Computed properties of Cr2Br7Cl (Cm)

Cr2Br7Cl was derived from MoBr4 (C2/m) by replacing 12.5% of the Br by Cl in an ordered pattern, then replacing Mo by Cr.

Method
Our DFT code relaxed the cell in r2SCAN+rVV10, with our DFT code's soft PAW datasets, plane waves to 500 eV, Gaussian smearing of 0.02 eV. That geometry also served for the hybrid HSE06 (VASP). A copy was also relaxed with rVV10 (our DFT code).

Computing times, on virtual CPUs of a shared AMD EPYC server
Method | k-points | One run
r2SCAN+rVV10 (our DFT code) | 5×5×4 | 1.8 min on 2 CPUs
r2SCAN+rVV10 (VASP) | 5×5×4 | not given
rVV10 (our DFT code) | 5×5×4 | 2.5 min on 1 CPU
r2SCAN (our DFT code) | 5×5×4 | 2.1 min on 1 CPU
PBE0-1/3 (our DFT code) | 3×3×2 | 86 s on 2 CPUs
HSE06 (VASP) | 3×3×2 | not given
PBEsol+DMFT (w2dynamics) | 6×6×6 | not given
One run is the wall time to compute the 10-atom cell from scratch, at fixed geometry with those k-points, plus any analysis of its bands, orbitals and charges, which differs between methods. DMFT's k-points and times are for primitive cells, which can have fewer atoms, and one run covers its bands and all the iterations of its loop.

The formation energy's elemental references include the Br2 molecule. The spins were started parallel, and another order may lie lower.

Structure
The crystal is monoclinic (Cm). Its primitive cell in fractional coordinates:
a, b, c = 7.139, 7.139, 8.605 Å; α, β, γ = 126.39°, 126.39°, 59.12°
Cl 0.1734 0.1734 0.1294
Br 0.8055 0.8055 0.7939
Br 0.315 0.315 0.8647
Br 0.6957 0.6957 0.2055
Br 0.8199 0.2259 0.3052
Br 0.2762 0.684 0.6966
Br 0.684 0.2762 0.6966
Br 0.2259 0.8199 0.3052
Cr 0.7551 0.2492 0.0014
Cr 0.2492 0.7551 0.0014

Properties
Property | Method and value
Band gap (eV) | r2SCAN+rVV10 gives 0.62, HSE06 gives 1.42, rVV10 gives 0.00
Formation energy (eV/atom) | r2SCAN+rVV10 gives −1.038, rVV10 gives −0.891
Spin moment per atom (μB) | r2SCAN+rVV10 gives 0.40, HSE06 gives 0.40, rVV10 gives 0.40
Volume per atom (Å³) | r2SCAN+rVV10 gives 27.52, rVV10 gives 27.28

In r2SCAN+rVV10 the valence edge is mainly Br p; the conduction edge is mainly Br p. PBE0-1/3 typically makes a semiconductor's gap 1.1 eV too wide. The hybrid PBE0-1/3 in our DFT code disagrees on the band gap, giving 2.75 eV. Dynamical mean-field theory (PBEsol+DMFT in w2dynamics; U = 5.7 eV and J = 0.7 eV on Cr d; a static U of 3 eV on Br p and 4 eV on Cl p) describes the paramagnet at 600 K. Such results depend on U and J, and some true Mott insulators stay metals. The paramagnet is a metal whose carriers scatter off the localised d electrons of Cr, so no mass enhancement is given. It has unscreened d moments of up to 3.0 μB.

Stability
At 0 K, rVV10 finds no imaginary vibration at the zone centre.